Relaxed structures: NbMoB4

One point defect at a time was put into NbMoB4: Nb vacancy; Mo-on-Nb antisite; Mo vacancy. The perfect cell has 24 atoms. Its lattice was held, and the atoms relaxed.

A neutral Nb vacancy in NbMoB4 (P6/mmm), 24-atom cell, relaxed in PBEsol (GPAW):
{"group": "P6/mmm", "cell": {"a": 6.149, "c": 6.477}, "sites": [["B", "4h", "1/3", "2/3", 0.2521], ["B", "12o", 0.1639, 0.3278, 0.2476], ["Mo", "1b", 0, 0, 0.5], ["Mo", "3g", 0, 0.5, 0.5], ["Nb", "3f", 0, 0.5, 0]]}

A neutral Mo-on-Nb antisite in NbMoB4 (P6/mmm), 24-atom cell, relaxed in PBEsol (GPAW):
{"group": "P6/mmm", "cell": {"a": 6.149, "c": 6.477}, "sites": [["B", "4h", "1/3", "2/3", 0.2514], ["B", "12o", 0.166, 0.3321, 0.2521], ["Mo", "1a", 0, 0, 0], ["Mo", "1b", 0, 0, 0.5], ["Mo", "3g", 0, 0.5, 0.5], ["Nb", "3f", 0, 0.5, 0]]}

A neutral Mo vacancy in NbMoB4 (P6/mmm), 24-atom cell, relaxed in PBEsol (GPAW):
{"group": "P6/mmm", "cell": {"a": 6.149, "c": 6.477}, "sites": [["B", "4h", "1/3", "2/3", 0.2529], ["B", "12o", 0.1642, 0.3283, 0.2599], ["Mo", "3g", 0, 0.5, 0.5], ["Nb", "1a", 0, 0, 0], ["Nb", "3f", 0, 0.5, 0]]}
